Relaxed structures: Pd2In3

In Pd2In3, every Pd atom was replaced by Ni or Pt. Each began in the structure of Pd2In3, and the atoms and the lattice relaxed within its symmetry.

Ni2In3 (P-3m1), relaxed in MS2 (VASP):
{"group": "P-3m1", "cell": {"a": 4.342, "c": 5.286}, "sites": [["In", "1a", 0, 0, 0], ["In", "2d", "1/3", "2/3", 0.6457], ["Ni", "2d", "1/3", "2/3", 0.1395]]}

Pt2In3 (P-3m1), relaxed in MS2 (VASP):
{"group": "P-3m1", "cell": {"a": 4.537, "c": 5.541}, "sites": [["In", "1a", 0, 0, 0], ["In", "2d", "1/3", "2/3", 0.6488], ["Pt", "2d", "1/3", "2/3", 0.1588]]}

Ni2In3 (P-3m1), held on the lattice of Pd2In3, relaxed in PBEsol (GPAW):
{"group": "P-3m1", "cell": {"a": 4.519, "c": 5.527}, "sites": [["In", "1a", 0, 0, 0], ["In", "2d", "1/3", "2/3", 0.6486], ["Ni", "2d", "1/3", "2/3", 0.136]]}

Ni2In3 (P-3m1), held on the lattice of Pd2In3, relaxed in MS2 (VASP):
{"group": "P-3m1", "cell": {"a": 4.523, "c": 5.539}, "sites": [["In", "1a", 0, 0, 0], ["In", "2d", "1/3", "2/3", 0.6491], ["Ni", "2d", "1/3", "2/3", 0.133]]}
